Relaxed structures: SnC

In SnC, a fraction x of the C atoms was replaced by Ge. Every composition used one cell of 8 atoms with 4 of these sites, and the atoms and the lattice relaxed.

SnC (F-43m), relaxed in LAK (VASP):
{"group": "F-43m", "cell": {"a": 5.1}, "sites": [["C", "4a", 0, 0, 0], ["Sn", "4d", 0.25, 0.25, 0.75]]}

Sn4GeC3 (P-43m), relaxed in r2SCAN (VASP):
{"group": "P-43m", "cell": {"a": 5.329}, "sites": [["C", "3c", 0, 0.5, 0.5], ["Ge", "1a", 0, 0, 0], ["Sn", "4e", 0.2682, 0.2682, 0.7318]]}

Sn2GeC (P-4m2), relaxed in LAK (VASP):
{"group": "P-4m2", "cell": {"a": 3.992, "c": 5.767}, "sites": [["C", "1c", 0.5, 0.5, 0.5], ["Ge", "1a", 0, 0, 0], ["Sn", "2g", 0, 0.5, 0.2901]]}

Sn4Ge3C (P-43m), relaxed in r2SCAN (VASP):
{"group": "P-43m", "cell": {"a": 5.862}, "sites": [["C", "1b", 0.5, 0.5, 0.5], ["Ge", "3d", 0, 0, 0.5], ["Sn", "4e", 0.2728, 0.2728, 0.2728]]}

SnGe (F-43m), relaxed in LAK (VASP):
{"group": "F-43m", "cell": {"a": 6.261}, "sites": [["Ge", "4a", 0, 0, 0], ["Sn", "4d", 0.25, 0.25, 0.75]]}
